Relaxed structures: TiTaSi

In TiTaSi, one Si atom in 9 (6-fold site) was replaced by Ge, As or Sb. All runs used one cell of 27 atoms, in which the atoms and the lattice relaxed.

TiTaSi (P31m), relaxed in HSEsol:
{"group": "P31m", "cell": {"a": 6.702, "c": 3.529}, "sites": [["Si", "1a", 0, 0, 0.4999], ["Si", "2b", "1/3", "2/3", 0], ["Ta", "3c", 0, 0.4138, 0.5001], ["Ti", "3c", 0, 0.7486, 0.9999]]}

TiTaSi (started in P31m), relaxed in HSE06:
{"group": "P-62m", "cell": {"a": 6.74, "c": 3.557}, "sites": [["Si", "1b", 0, 0, 0.5], ["Si", "2c", "1/3", "2/3", 0], ["Ta", "3g", 0, 0.5861, 0.5], ["Ti", "3f", 0, 0.2512, 0]]}

Ge substituting for Si (6-fold site) in TiTaSi (P31m), 1 in 9, relaxed in r2SCAN:
{"group": "R3m", "cell": {"a": 11.747, "c": 10.649}, "sites": [["Ge", "3a", 0, 0, 0.8332], ["Si", "3a", 0, 0, 0.1669], ["Si", "3a", 0, 0, 0.5], ["Si", "18c", 0.0004, 0.3336, 0], ["Ta", "9b", 0.0549, 0.5274, 0.4999], ["Ta", "9b", 0.058, 0.529, 0.8332], ["Ta", "9b", 0.058, 0.529, 0.1669], ["Ti", "9b", 0.1683, 0.0841, 0.3335], ["Ti", "9b", 0.1699, 0.085, 0.6646], ["Ti", "9b", 0.17, 0.085, 0.0021]]}

Ge substituting for Si (6-fold site) in TiTaSi (P31m), 1 in 9, relaxed in PBEsol:
{"group": "R3m", "cell": {"a": 11.697, "c": 10.564}, "sites": [["Ge", "3a", 0, 0, 0.8332], ["Si", "3a", 0, 0, 0.1671], ["Si", "3a", 0, 0, 0.4997], ["Si", "18c", 0.0002, 0.3335, 0], ["Ta", "9b", 0.0554, 0.5277, 0.4999], ["Ta", "9b", 0.0583, 0.5291, 0.1668], ["Ta", "9b", 0.0583, 0.5292, 0.8332], ["Ti", "9b", 0.1689, 0.0844, 0.3335], ["Ti", "9b", 0.1701, 0.0851, 0.6644], ["Ti", "9b", 0.1702, 0.0851, 0.0021]]}

Ge substituting for Si (6-fold site) in TiTaSi (P31m), 1 in 9, relaxed in HSEsol:
{"group": "R3m", "cell": {"a": 11.633, "c": 10.59}, "sites": [["Ge", "3a", 0, 0, 0.8333], ["Si", "3a", 0, 0, 0.1665], ["Si", "3a", 0, 0, 0.5002], ["Si", "18c", 0.0005, 0.3337, 0], ["Ta", "9b", 0.0549, 0.5275, 0.4998], ["Ta", "9b", 0.0576, 0.5288, 0.8332], ["Ta", "9b", 0.0578, 0.5289, 0.1669], ["Ti", "9b", 0.1672, 0.0836, 0.3334], ["Ti", "9b", 0.1693, 0.0846, 0.6647], ["Ti", "9b", 0.1694, 0.0847, 0.002]]}

Ge substituting for Si (6-fold site) in TiTaSi (P31m), 1 in 9, relaxed in HSE06:
{"group": "R3m", "cell": {"a": 11.7, "c": 10.673}, "sites": [["Ge", "3a", 0, 0, 0.8333], ["Si", "3a", 0, 0, 0.1665], ["Si", "3a", 0, 0, 0.5002], ["Si", "18c", 0.0005, 0.3337, 0], ["Ta", "9b", 0.0547, 0.5274, 0.4998], ["Ta", "9b", 0.0575, 0.5288, 0.8332], ["Ta", "9b", 0.0576, 0.5288, 0.1669], ["Ti", "9b", 0.1671, 0.0835, 0.3334], ["Ti", "9b", 0.1692, 0.0846, 0.6646], ["Ti", "9b", 0.1694, 0.0847, 0.0021]]}

As substituting for Si (6-fold site) in TiTaSi (P31m), 1 in 9, relaxed in r2SCAN:
{"group": "R3m", "cell": {"a": 11.761, "c": 10.611}, "sites": [["As", "3a", 0, 0, 0.8334], ["Si", "3a", 0, 0, 0.1659], ["Si", "3a", 0, 0, 0.5009], ["Si", "18c", 0.0007, 0.3339, 0], ["Ta", "9b", 0.054, 0.527, 0.4997], ["Ta", "9b", 0.0574, 0.5287, 0.8331], ["Ta", "9b", 0.0581, 0.5291, 0.1671], ["Ti", "9b", 0.1679, 0.0839, 0.3334], ["Ti", "9b", 0.1706, 0.0853, 0.6658], ["Ti", "9b", 0.1707, 0.0853, 0.001]]}

As substituting for Si (6-fold site) in TiTaSi (P31m), 1 in 9, relaxed in PBEsol:
{"group": "R3m", "cell": {"a": 11.706, "c": 10.53}, "sites": [["As", "3a", 0, 0, 0.8334], ["Si", "3a", 0, 0, 0.166], ["Si", "3a", 0, 0, 0.5007], ["Si", "18c", 0.0005, 0.3338, 0], ["Ta", "9b", 0.0549, 0.5274, 0.4997], ["Ta", "9b", 0.0577, 0.5289, 0.8331], ["Ta", "9b", 0.0585, 0.5292, 0.167], ["Ti", "9b", 0.1685, 0.0842, 0.3334], ["Ti", "9b", 0.1707, 0.0854, 0.6659], ["Ti", "9b", 0.1708, 0.0854, 0.0008]]}

As substituting for Si (6-fold site) in TiTaSi (P31m), 1 in 9, relaxed in HSEsol:
{"group": "R3m", "cell": {"a": 11.626, "c": 10.585}, "sites": [["As", "3a", 0, 0, 0.8334], ["Si", "3a", 0, 0, 0.166], ["Si", "3a", 0, 0, 0.5007], ["Si", "18c", 0.0006, 0.3338, 0], ["Ta", "9b", 0.0542, 0.5271, 0.4997], ["Ta", "9b", 0.0565, 0.5282, 0.8331], ["Ta", "9b", 0.0574, 0.5287, 0.1671], ["Ti", "9b", 0.1667, 0.0833, 0.3333], ["Ti", "9b", 0.1692, 0.0846, 0.6656], ["Ti", "9b", 0.1694, 0.0847, 0.001]]}

As substituting for Si (6-fold site) in TiTaSi (P31m), 1 in 9, relaxed in HSE06:
{"group": "R3m", "cell": {"a": 11.692, "c": 10.67}, "sites": [["As", "3a", 0, 0, 0.8334], ["Si", "3a", 0, 0, 0.166], ["Si", "3a", 0, 0, 0.5007], ["Si", "18c", 0.0006, 0.3338, 0], ["Ta", "9b", 0.0539, 0.5269, 0.4997], ["Ta", "9b", 0.0564, 0.5282, 0.8332], ["Ta", "9b", 0.0573, 0.5286, 0.1671], ["Ti", "9b", 0.1666, 0.0833, 0.3333], ["Ti", "9b", 0.1693, 0.0846, 0.6654], ["Ti", "9b", 0.1695, 0.0848, 0.0012]]}

Sb substituting for Si (6-fold site) in TiTaSi (P31m), 1 in 9, relaxed in r2SCAN:
{"group": "R3m", "cell": {"a": 11.832, "c": 10.699}, "sites": [["Sb", "3a", 0, 0, 0.832], ["Si", "3a", 0, 0, 0.1706], ["Si", "3a", 0, 0, 0.4969], ["Si", "18c", 0.0001, 0.3338, 0.6668], ["Ta", "9b", 0.051, 0.5255, 0.5006], ["Ta", "9b", 0.0573, 0.5287, 0.1663], ["Ta", "9b", 0.0582, 0.5291, 0.8336], ["Ti", "9b", 0.1701, 0.085, 0.3338], ["Ti", "9b", 0.1737, 0.0868, 0.0112], ["Ti", "9b", 0.1749, 0.0874, 0.6544]]}

Sb substituting for Si (6-fold site) in TiTaSi (P31m), 1 in 9, relaxed in PBEsol:
{"group": "R3m", "cell": {"a": 11.784, "c": 10.602}, "sites": [["Sb", "3a", 0, 0, 0.8319], ["Si", "3a", 0, 0, 0.171], ["Si", "3a", 0, 0, 0.4967], ["Si", "18c", 0.0002, 0.3337, 0.6668], ["Ta", "9b", 0.0515, 0.5257, 0.5006], ["Ta", "9b", 0.0578, 0.5289, 0.1663], ["Ta", "9b", 0.0587, 0.5293, 0.8336], ["Ti", "9b", 0.1708, 0.0854, 0.3339], ["Ti", "9b", 0.1738, 0.0869, 0.0111], ["Ti", "9b", 0.1752, 0.0876, 0.6544]]}

Sb substituting for Si (6-fold site) in TiTaSi (P31m), 1 in 9, relaxed in HSEsol:
{"group": "R3m", "cell": {"a": 11.684, "c": 10.693}, "sites": [["Sb", "3a", 0, 0, 0.8322], ["Si", "3a", 0, 0, 0.1695], ["Si", "3a", 0, 0, 0.4978], ["Si", "18c", 0.0008, 0.3335, 0.0001], ["Ta", "9b", 0.0506, 0.5253, 0.5003], ["Ta", "9b", 0.0561, 0.5281, 0.1667], ["Ta", "9b", 0.0572, 0.5286, 0.8336], ["Ti", "9b", 0.1676, 0.0838, 0.3337], ["Ti", "9b", 0.1729, 0.0864, 0.0107], ["Ti", "9b", 0.1737, 0.0869, 0.6549]]}

Sb substituting for Si (6-fold site) in TiTaSi (P31m), 1 in 9, relaxed in HSE06:
{"group": "R3m", "cell": {"a": 11.753, "c": 10.776}, "sites": [["Sb", "3a", 0, 0, 0.8323], ["Si", "3a", 0, 0, 0.1696], ["Si", "3a", 0, 0, 0.4977], ["Si", "18c", 0.0008, 0.3335, 0.0001], ["Ta", "9b", 0.0504, 0.5252, 0.5003], ["Ta", "9b", 0.056, 0.528, 0.1666], ["Ta", "9b", 0.0571, 0.5286, 0.8337], ["Ti", "9b", 0.1675, 0.0838, 0.3337], ["Ti", "9b", 0.1729, 0.0865, 0.0108], ["Ti", "9b", 0.1738, 0.0869, 0.6548]]}
